Relaxed structures: W4S7Se

In W4S7Se, every W atom was replaced by Nb, Mo or Sn. Each began in the structure of W4S7Se, and the atoms and the lattice relaxed within its symmetry.

W4S7Se (Cm), relaxed in rVV10 (our DFT code):
{"group": "Cm", "cell": {"a": 25.799, "b": 3.23, "c": 5.592, "beta": 102.51}, "sites": [["S", "2a", 0.0632, 0.5, 0.2305], ["S", "2a", 0.0633, 0, 0.7296], ["S", "2a", 0.1886, 0, 0.8554], ["S", "2a", 0.1887, 0.5, 0.3554], ["S", "2a", 0.3098, 0.5, 0.1425], ["S", "2a", 0.3109, 0, 0.6447], ["S", "2a", 0.4355, 0.5, 0.2687], ["Se", "2a", 0.4424, 0, 0.7757], ["W", "2a", 0.1259, 0.5, 0.9595], ["W", "2a", 0.126, 0, 0.4592], ["W", "2a", 0.3728, 0.5, 0.5368], ["W", "2a", 0.3728, 0, 0.042]]}

W4S7Se (Cm), relaxed in optPBE-vdW (VASP):
{"group": "Cm", "cell": {"a": 26.371, "b": 3.22, "c": 5.574, "beta": 102.18}, "sites": [["S", "2a", 0.0661, 0, 0.733], ["S", "2a", 0.1874, 0.5, 0.3536], ["S", "2a", 0.1885, 0, 0.8556], ["S", "2a", 0.313, 0, 0.6464], ["S", "2a", 0.313, 0.5, 0.1463], ["S", "2a", 0.4351, 0.5, 0.2686], ["S", "2a", 0.4351, 0, 0.7679], ["Se", "2a", 0.0594, 0.5, 0.2262], ["W", "2a", 0.1271, 0.5, 0.9579], ["W", "2a", 0.1271, 0, 0.4631], ["W", "2a", 0.374, 0.5, 0.5408], ["W", "2a", 0.3741, 0, 0.0406]]}

W4S7Se (Cm), relaxed in HSE06+D3(BJ) (our DFT code):
{"group": "Cm", "cell": {"a": 24.643, "b": 3.135, "c": 5.426, "beta": 102.68}, "sites": [["S", "2a", 0.0622, 0, 0.7292], ["S", "2a", 0.1911, 0.5, 0.3572], ["S", "2a", 0.192, 0, 0.8591], ["S", "2a", 0.3094, 0, 0.6429], ["S", "2a", 0.3095, 0.5, 0.1427], ["S", "2a", 0.4388, 0.5, 0.2725], ["S", "2a", 0.439, 0, 0.7711], ["Se", "2a", 0.0557, 0.5, 0.2228], ["W", "2a", 0.127, 0.5, 0.9582], ["W", "2a", 0.127, 0, 0.4628], ["W", "2a", 0.3741, 0.5, 0.5408], ["W", "2a", 0.3742, 0, 0.0406]]}

Nb4S7Se (Cm), relaxed in r2SCAN+D3(BJ) (our DFT code):
{"group": "Cm", "cell": {"a": 25.243, "b": 3.35, "c": 5.808, "beta": 102.99}, "sites": [["Nb", "2a", 0.1273, 0.5, 0.9475], ["Nb", "2a", 0.128, 0, 0.4713], ["Nb", "2a", 0.3738, 0, 0.0342], ["Nb", "2a", 0.374, 0.5, 0.5497], ["S", "2a", 0.0634, 0, 0.7304], ["S", "2a", 0.188, 0.5, 0.3483], ["S", "2a", 0.1913, 0, 0.859], ["S", "2a", 0.3103, 0, 0.6443], ["S", "2a", 0.3119, 0.5, 0.15], ["S", "2a", 0.4358, 0.5, 0.2714], ["S", "2a", 0.4376, 0, 0.7696], ["Se", "2a", 0.0587, 0.5, 0.2244]]}

Nb4S7Se (Cm), relaxed in rVV10 (our DFT code):
{"group": "Cm", "cell": {"a": 25.392, "b": 3.391, "c": 5.876, "beta": 102.88}, "sites": [["Nb", "2a", 0.1274, 0.5, 0.9482], ["Nb", "2a", 0.1282, 0, 0.4683], ["Nb", "2a", 0.3736, 0, 0.0384], ["Nb", "2a", 0.374, 0.5, 0.548], ["S", "2a", 0.0632, 0, 0.7295], ["S", "2a", 0.1888, 0.5, 0.348], ["S", "2a", 0.1918, 0, 0.8572], ["S", "2a", 0.31, 0, 0.6465], ["S", "2a", 0.3109, 0.5, 0.1502], ["S", "2a", 0.4366, 0.5, 0.2715], ["S", "2a", 0.4378, 0, 0.7709], ["Se", "2a", 0.0577, 0.5, 0.2235]]}

Nb4S7Se (Cm), relaxed in HSE06+D3(BJ) (our DFT code):
{"group": "Cm", "cell": {"a": 24.404, "b": 3.289, "c": 5.727, "beta": 103.42}, "sites": [["Nb", "2a", 0.1271, 0.5, 0.3022], ["Nb", "2a", 0.1278, 0, 0.7746], ["Nb", "2a", 0.374, 0, 0.7244], ["Nb", "2a", 0.3741, 0.5, 0.2025], ["S", "2a", 0.0605, 0, 0.3891], ["S", "2a", 0.1896, 0.5, 0.0235], ["S", "2a", 0.1937, 0, 0.5171], ["S", "2a", 0.3079, 0, 0.9825], ["S", "2a", 0.3104, 0.5, 0.4784], ["S", "2a", 0.4377, 0.5, 0.6045], ["S", "2a", 0.4404, 0, 0.1134], ["Se", "2a", 0.0568, 0.5, 0.8877]]}

Mo4S7Se (Cm), relaxed in rVV10 (our DFT code) (doubtful: two programs disagree under rVV10):
{"group": "Cm", "cell": {"a": 25.682, "b": 3.232, "c": 5.595, "beta": 102.58}, "sites": [["Mo", "2a", 0.1272, 0.5, 0.9578], ["Mo", "2a", 0.1272, 0, 0.4633], ["Mo", "2a", 0.374, 0.5, 0.5408], ["Mo", "2a", 0.3741, 0, 0.0406], ["S", "2a", 0.0645, 0, 0.7313], ["S", "2a", 0.189, 0.5, 0.3553], ["S", "2a", 0.1902, 0, 0.8574], ["S", "2a", 0.3113, 0, 0.6447], ["S", "2a", 0.3114, 0.5, 0.1446], ["S", "2a", 0.4367, 0.5, 0.2705], ["S", "2a", 0.4368, 0, 0.7695], ["Se", "2a", 0.0577, 0.5, 0.2243]]}

Mo4S7Se (Cm), relaxed in optPBE-vdW (VASP):
{"group": "Cm", "cell": {"a": 26.223, "b": 3.219, "c": 5.573, "beta": 102.24}, "sites": [["Mo", "2a", 0.1271, 0.5, 0.9578], ["Mo", "2a", 0.1271, 0, 0.4632], ["Mo", "2a", 0.374, 0.5, 0.5408], ["Mo", "2a", 0.3741, 0, 0.0407], ["S", "2a", 0.0661, 0, 0.7329], ["S", "2a", 0.1874, 0.5, 0.3536], ["S", "2a", 0.1886, 0, 0.8555], ["S", "2a", 0.3129, 0, 0.6464], ["S", "2a", 0.313, 0.5, 0.1464], ["S", "2a", 0.4351, 0.5, 0.2687], ["S", "2a", 0.4352, 0, 0.768], ["Se", "2a", 0.0594, 0.5, 0.2261]]}

Mo4S7Se (Cm), relaxed in HSE06+D3(BJ) (our DFT code):
{"group": "Cm", "cell": {"a": 24.589, "b": 3.126, "c": 5.412, "beta": 102.65}, "sites": [["Mo", "2a", 0.1269, 0.5, 0.2958], ["Mo", "2a", 0.127, 0, 0.7911], ["Mo", "2a", 0.3742, 0.5, 0.2075], ["Mo", "2a", 0.3743, 0, 0.7079], ["S", "2a", 0.0625, 0, 0.396], ["S", "2a", 0.1907, 0.5, 0.024], ["S", "2a", 0.1916, 0, 0.524], ["S", "2a", 0.3097, 0, 0.9767], ["S", "2a", 0.3098, 0.5, 0.4771], ["S", "2a", 0.4386, 0.5, 0.6043], ["S", "2a", 0.4387, 0, 0.106], ["Se", "2a", 0.056, 0.5, 0.8895]]}

Sn4S7Se (Cm), relaxed in r2SCAN+D3(BJ) (our DFT code):
{"group": "Cm", "cell": {"a": 24.189, "b": 3.681, "c": 6.372, "beta": 95.04}, "sites": [["S", "2a", 0.0647, 0.5, 0.689], ["S", "2a", 0.065, 0, 0.1873], ["S", "2a", 0.1854, 0.5, 0.3956], ["S", "2a", 0.1857, 0, 0.8946], ["S", "2a", 0.3131, 0, 0.6045], ["S", "2a", 0.3134, 0.5, 0.1047], ["S", "2a", 0.4341, 0.5, 0.8107], ["Se", "2a", 0.4407, 0, 0.3142], ["Sn", "2a", 0.125, 0, 0.5417], ["Sn", "2a", 0.1255, 0.5, 0.0416], ["Sn", "2a", 0.3736, 0.5, 0.4596], ["Sn", "2a", 0.3739, 0, 0.9565]]}

Sn4S7Se (Cm), relaxed in rVV10 (our DFT code):
{"group": "Cm", "cell": {"a": 23.771, "b": 3.765, "c": 6.516, "beta": 95.27}, "sites": [["S", "2a", 0.0616, 0.5, 0.6884], ["S", "2a", 0.062, 0, 0.1858], ["S", "2a", 0.1868, 0.5, 0.3967], ["S", "2a", 0.1872, 0, 0.8948], ["S", "2a", 0.3115, 0, 0.604], ["S", "2a", 0.3118, 0.5, 0.1039], ["S", "2a", 0.437, 0.5, 0.8115], ["Se", "2a", 0.4441, 0, 0.3155], ["Sn", "2a", 0.1241, 0, 0.5416], ["Sn", "2a", 0.125, 0.5, 0.0414], ["Sn", "2a", 0.3742, 0.5, 0.4599], ["Sn", "2a", 0.3746, 0, 0.9566]]}

Sn4S7Se (Cm), relaxed in HSE06+D3(BJ) (our DFT code):
{"group": "Cm", "cell": {"a": 23.32, "b": 3.644, "c": 6.308, "beta": 95.19}, "sites": [["S", "2a", 0.0626, 0.5, 0.689], ["S", "2a", 0.063, 0, 0.1864], ["S", "2a", 0.1869, 0.5, 0.3967], ["S", "2a", 0.1873, 0, 0.8951], ["S", "2a", 0.3114, 0, 0.604], ["S", "2a", 0.3118, 0.5, 0.1037], ["S", "2a", 0.4362, 0.5, 0.8111], ["Se", "2a", 0.4429, 0, 0.3149], ["Sn", "2a", 0.1246, 0, 0.5419], ["Sn", "2a", 0.1254, 0.5, 0.0417], ["Sn", "2a", 0.3737, 0.5, 0.4593], ["Sn", "2a", 0.3742, 0, 0.9564]]}
